Crystal record: K2CaF4 (I4/mmm)

This crystal was derived from K2ZnF4 (I4/mmm) by replacing Zn by Ca.

We optimised the atoms and lattice with plane-wave PBEsol in VASP, keeping the symmetry. We then ran the hybrid HSE06@PBE (GPAW) on the result. For comparison we relaxed it with the machine-learned potential SevenNet-l3i5.

Computing times, on virtual CPUs of a shared Intel Xeon server
Method | k-points | One run
PBEsol (VASP) | 6×6×6 | not given
r2SCAN (VASP) | 6×6×6 | not given
HSE06@PBE (GPAW) | 4×4×4 | 9.3 min on 2 CPUs
SevenNet-l3i5 | n/a | under 1 s on 1 CPU
One run is the wall time to compute the 7-atom cell from scratch, at fixed geometry with those k-points, plus any analysis of its bands, orbitals and charges, which differs between methods.

A machine-learned potential finds that this structure, once disturbed, distorts and gains at least 16 meV per atom.

The crystal is tetragonal (I4/mmm). Its primitive cell in JSON:
{"lattice_angstrom": [[0.0, -4.381, 0.0], [-4.381, 0.0, 0.0], [2.1905, -2.1905, -6.683]], "species": ["F", "F", "F", "F", "K", "K", "Ca"], "fractional": [[0.0, 0.5, 0.0], [0.5, 0.0, 0.0], [0.8338, 0.1662, 0.3324], [0.1662, 0.8338, 0.6676], [0.3535, 0.6465, 0.2931], [0.6465, 0.3535, 0.7069], [0.0, 0.0, 0.0]]}

Ca has 6 F at 2.19 to 2.22 Å.

Property | Method and value
Band gap (eV) | PBEsol gives 5.96, HSE06@PBE gives 8.16
Formation energy (eV/atom) | PBEsol gives −3.226, SevenNet-l3i5 gives −3.273
Volume per atom (Å³) | PBEsol gives 18.32, SevenNet-l3i5 gives 19.31
Bulk modulus (GPa) | SevenNet-l3i5 gives 36
Harmonic-mean electron mass (m_e) | PBEsol gives 0.573
Mean electronic permittivity | PBEsol gives 2.02

In PBEsol the gap is nearly direct; the valence edge is mainly F p; the conduction edge is mainly K s and F s.

At 0 K, PBEsol finds it unstable, with imaginary vibration at the zone centre (down to 51i cm⁻¹).